Computed properties of MnIr3Al2 (P4/mmm)

MnIr3Al2 was modelled from MnCo3Al2 (P4/mmm) by replacing Co by Ru, then replacing Ru by Ir.

How was it computed?
We optimised the atoms and lattice with plane-wave PBEsol in VASP, keeping the symmetry. For comparison we relaxed it with the machine-learned potential MACE-MPA-0.

Computing times, on virtual CPUs of a shared Intel Xeon server
Method | k-points | One run
PBEsol (VASP) | 12×12×4 | not given
r2SCAN (VASP) | 12×12×4 | not given
MACE-MPA-0 | n/a | under 1 s on 1 CPU
PBEsol+DMFT (w2dynamics) | 18×18×6 | 5.4 min on 8 CPUs
One run is the wall time to compute the 6-atom cell from scratch, at fixed geometry with those k-points, plus any analysis of its bands, orbitals and charges, which differs between methods. DMFT's k-points and times are for primitive cells, which can have fewer atoms, and one run covers its bands and all the iterations of its loop.

The formation energy's elemental references include antiferromagnetic fcc Mn. The anisotropy is the energy with the spins across an axis, as a mean over such directions, less that with them along it. Here that axis is the crystal's main axis of symmetry. It is the spin-orbit part alone, with no dipolar or shape energy, for a perfectly ordered crystal at 0 K, from the magnetic force theorem on a finer k-mesh than the one listed (in the first method, 22×22×7). In tests on 17 metals, PBEsol gave the measured sign for 16, but came within a factor of two for only 10. Bulk MnIr3Al2 was computed with parallel spins. At its relaxed geometry under PBEsol, the lower of two antiparallel starts ends about 35 meV per magnetic atom lower, so the moment, gap and stability given are not the ground state's.

Where are the atoms?
The crystal is tetragonal (P4/mmm). Its primitive cell in JSON:
{"lattice_angstrom": [[2.9981, 0.0, 0.0], [0.0, 2.9981, 0.0], [0.0, 0.0, 8.9956]], "species": ["Al", "Al", "Mn", "Ir", "Ir", "Ir"], "fractional": [[0.0, 0.0, 0.3316], [0.0, 0.0, 0.6684], [0.0, 0.0, 0.0], [0.5, 0.5, 0.5], [0.5, 0.5, 0.1706], [0.5, 0.5, 0.8294]]}

What is known of its stability?
At 0 K, PBEsol finds no imaginary vibration at the zone centre.

What does the calculation predict?
Property | PBEsol | MACE-MPA-0
Formation energy (eV/atom) | −0.658 | −0.706
Spin moment per atom (μB) | 0.70 | n/a
Volume per atom (Å³) | 13.48 | 13.78
Magnetocrystalline anisotropy (positive for an easy axis), in meV/atom | −0.574 | n/a

It has no band gap in PBEsol, and the states at the Fermi level are mainly Ir d and Mn d. Dynamical mean-field theory (PBEsol+DMFT in w2dynamics; U = 6 eV and J = 0.76 eV on Mn d) describes the paramagnet at 600 K. Such results depend on U and J. The paramagnet is a bad metal, in which d electrons of Mn scatter too strongly to form quasiparticles, so it has no mass enhancement. It has unscreened d moments of up to 3.7 μB.